Relaxed structures: KBr

In KBr, a fraction x of the K atoms was replaced by Tl. Every composition used one cell of 8 atoms with 4 of these sites, and the atoms and the lattice relaxed.

KBr (Fm-3m), relaxed in r2SCAN (VASP):
{"group": "Fm-3m", "cell": {"a": 6.609}, "sites": [["Br", "4b", 0, 0, 0.5], ["K", "4a", 0, 0, 0]]}

KBr (Fm-3m), relaxed in LDA (ABINIT):
{"group": "Fm-3m", "cell": {"a": 6.37}, "sites": [["Br", "4b", 0, 0, 0.5], ["K", "4a", 0, 0, 0]]}

K3TlBr4 (Pm-3m), relaxed in PBEsol (VASP):
{"group": "Pm-3m", "cell": {"a": 6.554}, "sites": [["Br", "1b", 0.5, 0.5, 0.5], ["Br", "3d", 0, 0, 0.5], ["K", "3c", 0, 0.5, 0.5], ["Tl", "1a", 0, 0, 0]]}

K3TlBr4 (Pm-3m), relaxed in LDA (ABINIT):
{"group": "Pm-3m", "cell": {"a": 6.383}, "sites": [["Br", "1b", 0.5, 0.5, 0.5], ["Br", "3d", 0, 0, 0.5], ["K", "3c", 0, 0.5, 0.5], ["Tl", "1a", 0, 0, 0]]}

KTlBr2 (P4/mmm), relaxed in r2SCAN (VASP):
{"group": "P4/mmm", "cell": {"a": 4.703, "c": 6.644}, "sites": [["Br", "1b", 0, 0, 0.5], ["Br", "1c", 0.5, 0.5, 0], ["K", "1d", 0.5, 0.5, 0.5], ["Tl", "1a", 0, 0, 0]]}

KTlBr2 (P4/mmm), relaxed in PBEsol (VASP):
{"group": "P4/mmm", "cell": {"a": 4.638, "c": 6.547}, "sites": [["Br", "1b", 0, 0, 0.5], ["Br", "1c", 0.5, 0.5, 0], ["K", "1d", 0.5, 0.5, 0.5], ["Tl", "1a", 0, 0, 0]]}

KTlBr2 (P4/mmm), relaxed in LDA (ABINIT):
{"group": "P4/mmm", "cell": {"a": 4.525, "c": 6.391}, "sites": [["Br", "1b", 0, 0, 0.5], ["Br", "1c", 0.5, 0.5, 0], ["K", "1d", 0.5, 0.5, 0.5], ["Tl", "1a", 0, 0, 0]]}

KTl3Br4 (Pm-3m), relaxed in PBEsol (VASP):
{"group": "Pm-3m", "cell": {"a": 6.559}, "sites": [["Br", "1a", 0, 0, 0], ["Br", "3c", 0, 0.5, 0.5], ["K", "1b", 0.5, 0.5, 0.5], ["Tl", "3d", 0, 0, 0.5]]}

KTl3Br4 (Pm-3m), relaxed in LDA (ABINIT):
{"group": "Pm-3m", "cell": {"a": 6.411}, "sites": [["Br", "1a", 0, 0, 0], ["Br", "3c", 0, 0.5, 0.5], ["K", "1b", 0.5, 0.5, 0.5], ["Tl", "3d", 0, 0, 0.5]]}

TlBr (Fm-3m), relaxed in r2SCAN (VASP):
{"group": "Fm-3m", "cell": {"a": 6.686}, "sites": [["Br", "4b", 0, 0, 0.5], ["Tl", "4a", 0, 0, 0]]}

TlBr (Fm-3m), relaxed in PBEsol (VASP):
{"group": "Fm-3m", "cell": {"a": 6.565}, "sites": [["Br", "4b", 0, 0, 0.5], ["Tl", "4a", 0, 0, 0]]}

TlBr (Fm-3m), relaxed in LDA (ABINIT):
{"group": "Fm-3m", "cell": {"a": 6.425}, "sites": [["Br", "4b", 0, 0, 0.5], ["Tl", "4a", 0, 0, 0]]}
